Ba2Ca2Au4As3P (Cm)

Ba2Ca2Au4As3P was derived from BaCaAu2As2 (P-3m1) by replacing 25% of the As by P in an ordered pattern.

How was it computed?
The geometry is from r2SCAN (500 eV cutoff) under symmetry constraints. Values from PBEsol and the machine-learned potential PET-OMAD-S follow a separate relaxation.

Computing times, on virtual CPUs of a shared AMD EPYC server
Method | k-points | One run
r2SCAN | 8×8×8 | 3.2 min on 4 CPUs
PBEsol | 8×8×8 | 4.7 min on 2 CPUs
HSE06 | 8×8×8 | 3 min on 16 CPUs
PET-OMAD-S | n/a | under 1 s on 1 CPU
One run is the wall time to compute the 12-atom cell from scratch, at fixed geometry with those k-points, plus any analysis of its bands, orbitals and charges, which differs between methods.

The formation energy's elemental references include orthorhombic P.

Where are the atoms?
The crystal is monoclinic (Cm). Its primitive cell in extended XYZ format, in Å:
12
Lattice="-2.2268 3.857 0 -6.687 -3.8607 -0.0017 2.2317 3.8598 8.5044" pbc="T T T"
Ca -2.225 3.858 4.25
Ca -4.463 -0.005 4.277
P 0.02 2.583 6.237
As -4.463 2.566 6.225
As -6.686 1.283 2.262
As -2.228 1.285 2.26
Ba -4.464 -0.006 8.479
Ba -2.218 3.862 8.497
Au -6.687 -1.289 2.391
Au -4.458 2.569 2.411
Au -0.085 5.094 6.117
Au -2.134 1.339 6.114

What is known of its stability?
At 0 K, r2SCAN finds no imaginary vibration at the zone centre.

What does the calculation predict?
Property | r2SCAN | PBEsol | PET-OMAD-S
Formation energy (eV/atom) | −1.042 | −0.924 | −0.902
Volume per atom (Å³) | 24.37 | 23.56 | 23.67
Bulk modulus (GPa) | n/a | 66 | 64
Shear modulus (GPa) | n/a | 36 | 35
Debye temperature from elasticity (K) | n/a | 241 | 240

It has no band gap in r2SCAN. It has none in HSE06 either.